Relaxed structures: Gd3RuO7

Biaxial strain was applied to Gd3RuO7 in the (010) plane. Positive strain is tensile. The atoms and the rest of the lattice relaxed, so that the only stress is the imposed one.

Gd3RuO7 (Cmcm), spin-polarized, relaxed in PBEsol (VASP):
{"group": "Cmcm", "cell": {"a": 10.57, "b": 7.242, "c": 7.377}, "sites": [["Gd", "4a", 0, 0, 0], ["Gd", "8g", 0.2229, 0.3024, 0.25], ["O", "4c", 0, 0.4131, 0.25], ["O", "8g", 0.1317, 0.0259, 0.25], ["O", "16h", 0.1273, 0.3109, 0.5401], ["Ru", "4b", 0, 0.5, 0]]}

Gd3RuO7 (Cmcm), -0.75% biaxial strain in the (010) plane, spin-polarized, relaxed in PBEsol (VASP):
{"group": "Cmcm", "cell": {"a": 10.491, "b": 7.294, "c": 7.321}, "sites": [["Gd", "4a", 0, 0, 0], ["Gd", "8g", 0.2231, 0.3016, 0.25], ["O", "4c", 0, 0.4115, 0.25], ["O", "8g", 0.1324, 0.0258, 0.25], ["O", "16h", 0.1273, 0.3116, 0.541], ["Ru", "4b", 0, 0.5, 0]]}

Gd3RuO7 (Cmcm), -1.5% biaxial strain in the (010) plane, spin-polarized, relaxed in PBEsol (VASP):
{"group": "Cmcm", "cell": {"a": 10.412, "b": 7.347, "c": 7.266}, "sites": [["Gd", "4a", 0, 0, 0], ["Gd", "8g", 0.2233, 0.3009, 0.25], ["O", "4c", 0, 0.41, 0.25], ["O", "8g", 0.1331, 0.0257, 0.25], ["O", "16h", 0.1273, 0.3123, 0.5419], ["Ru", "4b", 0, 0.5, 0]]}

Gd3RuO7 (Cmcm), -2.25% biaxial strain in the (010) plane, spin-polarized, relaxed in PBEsol (VASP):
{"group": "Cmcm", "cell": {"a": 10.333, "b": 7.403, "c": 7.211}, "sites": [["Gd", "4a", 0, 0, 0], ["Gd", "8g", 0.2234, 0.3002, 0.25], ["O", "4c", 0, 0.4087, 0.25], ["O", "8g", 0.1339, 0.0256, 0.25], ["O", "16h", 0.1273, 0.313, 0.5428], ["Ru", "4b", 0, 0.5, 0]]}

Gd3RuO7 (Cmcm), -2.25% biaxial strain in the (010) plane, other dimensions held, spin-polarized, relaxed in PBEsol (VASP):
{"group": "Cmcm", "cell": {"a": 10.333, "b": 7.241, "c": 7.211}, "sites": [["Gd", "4a", 0, 0, 0], ["Gd", "8g", 0.2225, 0.3057, 0.25], ["O", "4c", 0, 0.4071, 0.25], ["O", "8g", 0.1325, 0.0284, 0.25], ["O", "16h", 0.1278, 0.3113, 0.5445], ["Ru", "4b", 0, 0.5, 0]]}
